Relaxed structures: CuMoO4

In CuMoO4, a fraction x of the Cu atoms was replaced by Zn. Every composition used one cell of 12 atoms with 2 of these sites, and the atoms and the lattice relaxed.

ZnMoO4 (C2/c), unstable to distortion according to a learned potential, relaxed in PBEsol (VASP):
{"group": "C2/c", "cell": {"a": 10.852, "b": 5.773, "c": 4.821, "beta": 115.92}, "sites": [["Mo", "4e", 0, 0.1964, 0.25], ["O", "8f", 0.1045, 0.0994, 0.6647], ["O", "8f", 0.1243, 0.3742, 0.2159], ["Zn", "4c", 0.25, 0.25, 0]]}
